Relaxed structures: Sb

Biaxial strain was applied to pure Sb in the (0001) plane. Positive strain is tensile. The atoms and the rest of the lattice relaxed, so that the only stress is the imposed one.

Sb (R-3m), -0.5% biaxial strain in the (0001) plane, relaxed in PBEsol (VASP):
{"group": "R-3m", "cell": {"a": 4.305, "c": 11.11}, "sites": [["Sb", "6c", 0, 0, 0.2361]]}

Sb (R-3m), -1.5% biaxial strain in the (0001) plane, relaxed in PBEsol (VASP):
{"group": "R-3m", "cell": {"a": 4.262, "c": 11.246}, "sites": [["Sb", "6c", 0, 0, 0.2363]]}

Sb (R-3m), -1.5% biaxial strain in the (0001) plane, other dimensions held, relaxed in PBEsol (VASP):
{"group": "R-3m", "cell": {"a": 4.262, "c": 11.053}, "sites": [["Sb", "6c", 0, 0, 0.2372]]}
